Relaxed structures: MgZnO2

In MgZnO2, one O atom in 18 (next to 5 Mg and 1 Zn) was replaced by H or Cl. All runs used one cell of 36 atoms, in which the atoms and the lattice relaxed.

MgZnO2 (C2/m), relaxed in r2SCAN (VASP):
{"group": "C2/m", "cell": {"a": 9.939, "b": 2.997, "c": 8.471, "beta": 115.23}, "sites": [["Mg", "2c", 0, 0, 0.5], ["Mg", "4i", 0.1692, 0.5, 0.3333], ["O", "4i", 0.0056, 0, 0.2554], ["O", "4i", 0.1657, 0.5, 0.58], ["O", "4i", 0.1677, 0.5, 0.0859], ["Zn", "2a", 0, 0, 0], ["Zn", "4i", 0.1636, 0.5, 0.8319]]}

H substituting for O (next to 5 Mg and 1 Zn) in MgZnO2 (C2/m), 1 in 18, relaxed in r2SCAN (VASP):
36
Lattice="4.9887 -4.5114 -0.0186 4.9887 4.5114 -0.0186 -3.6567 0 7.7852" pbc="T T T"
Zn 9.964 0 -0.031
O 1.349 -1.49 0.714
O 6.331 0 0.663
O 1.349 1.49 0.714
Zn 2.78 0 1.214
Zn 2.735 -3.011 1.279
Zn 2.735 3.011 1.279
O 4.061 -1.479 2.011
O -0.856 0 2.023
O 4.061 1.479 2.011
Mg 5.399 -2.941 2.538
Mg 5.399 2.941 2.538
Mg 5.451 0 2.577
O 1.796 -2.987 3.266
H 1.79 0 3.295
O 1.796 2.987 3.266
Mg 3.219 -1.572 3.908
Mg -1.817 0 3.887
Mg 3.219 1.572 3.908
O -0.423 -1.482 4.479
O 4.509 0 4.467
O -0.423 1.482 4.479
Mg 5.866 -1.506 5.156
Mg 5.866 1.506 5.156
Mg 0.827 0 5.252
O 2.223 -1.487 5.719
O 7.22 0 5.734
O 2.223 1.487 5.719
Zn 3.585 0 6.448
Zn 3.557 -3.002 6.477
Zn 3.557 3.002 6.477
O -0.021 -2.994 7.084
O -0.026 0 7.096
O -0.021 2.994 7.084
Zn 1.344 -1.508 7.755
Zn 1.344 1.508 7.755

H substituting for O (next to 5 Mg and 1 Zn) in MgZnO2 (C2/m), 1 in 18, relaxed in PBEsol (VASP):
36
Lattice="4.9966 -4.5196 -0.0161 4.9966 4.5196 -0.0161 -3.6587 0 7.7769" pbc="T T T"
Zn 9.981 0 -0.03
O 1.355 -1.492 0.702
O 6.346 0 0.654
O 1.355 1.492 0.702
Zn 2.782 0 1.225
Zn 2.747 -3.017 1.279
Zn 2.747 3.017 1.279
O 4.068 -1.481 2.003
O -0.854 0 2.013
O 4.068 1.481 2.003
Mg 5.414 -2.947 2.53
Mg 5.414 2.947 2.53
Mg 5.465 0 2.569
O 1.801 -2.993 3.26
H 1.801 0 3.279
O 1.801 2.993 3.26
Mg 3.225 -1.573 3.907
Mg -1.818 0 3.883
Mg 3.225 1.573 3.907
O -0.421 -1.484 4.476
O 4.518 0 4.469
O -0.421 1.484 4.476
Mg 5.873 -1.509 5.163
Mg 5.873 1.509 5.163
Mg 0.826 0 5.255
O 2.228 -1.489 5.722
O 7.234 0 5.741
O 2.228 1.489 5.722
Zn 3.563 -3.008 6.476
Zn 3.586 0 6.453
Zn 3.563 3.008 6.476
O -0.022 -2.998 7.088
O -0.027 0 7.101
O -0.022 2.998 7.088
Zn 1.347 -1.511 7.75
Zn 1.347 1.511 7.75

Cl substituting for O (next to 5 Mg and 1 Zn) in MgZnO2 (C2/m), 1 in 18, relaxed in r2SCAN (VASP):
36
Lattice="5.052 -4.5658 -0.0256 5.052 4.5658 -0.0256 -3.7136 0 7.8731" pbc="T T T"
Zn 10.078 0 -0.045
O 6.406 -3.039 0.66
O 6.389 0 0.655
O 6.406 3.039 0.66
Zn 2.899 0 1.104
Zn 7.8 -1.513 1.264
Zn 7.8 1.513 1.264
O 4.103 -1.486 2.025
O -0.915 0 2.02
O 4.103 1.486 2.025
Mg 5.392 -2.892 2.491
Mg 5.392 2.892 2.491
Mg 5.516 0 2.613
O 1.81 -3.051 3.304
Cl 1.828 0 3.26
O 1.81 3.051 3.304
Mg 8.25 0 3.872
Mg 3.319 -1.672 4.012
Mg 3.319 1.672 4.012
O -0.435 -1.493 4.543
O 4.592 0 4.546
O -0.435 1.493 4.543
Mg 0.899 -3.051 5.239
Mg 0.899 3.051 5.239
Mg 0.777 0 5.395
O 2.247 -1.521 5.814
O 7.321 0 5.798
O 2.247 1.521 5.814
Zn 3.638 0 6.525
Zn 3.579 -3.031 6.557
Zn 3.579 3.031 6.557
O -0.03 -3.022 7.165
O -0.035 0 7.167
O -0.03 3.022 7.165
Zn 1.378 -1.542 7.812
Zn 1.378 1.542 7.812

Cl substituting for O (next to 5 Mg and 1 Zn) in MgZnO2 (C2/m), 1 in 18, relaxed in PBEsol (VASP):
36
Lattice="5.0574 -4.5727 -0.0261 5.0574 4.5727 -0.0261 -3.7184 0 7.8706" pbc="T T T"
Zn 10.09 0 -0.043
O 6.397 0 0.642
O 6.417 -3.046 0.652
O 6.417 3.046 0.652
Zn 2.903 0 1.103
Zn 7.809 -1.515 1.264
Zn 7.809 1.515 1.264
O 4.102 -1.485 2.016
O -0.914 0 2.009
O 4.102 1.485 2.016
Mg 5.399 -2.895 2.481
Mg 5.399 2.895 2.481
Mg 5.524 0 2.603
O 1.814 -3.055 3.298
Cl 1.832 0 3.253
O 1.814 3.055 3.298
Mg -1.854 0 3.922
Mg 3.322 -1.676 4.013
Mg 3.322 1.676 4.013
O -0.431 -1.494 4.54
O 4.595 0 4.547
O -0.431 1.494 4.54
Mg 0.897 -3.055 5.244
Mg 0.897 3.055 5.244
Mg 0.776 0 5.396
O 2.25 -1.521 5.818
O 7.33 0 5.805
O 2.25 1.521 5.818
Zn 3.639 0 6.523
Zn 3.579 -3.033 6.56
Zn 3.579 3.033 6.56
O -0.035 -3.024 7.173
O -0.039 0 7.17
O -0.035 3.024 7.173
Zn 1.376 -1.544 7.809
Zn 1.376 1.544 7.809
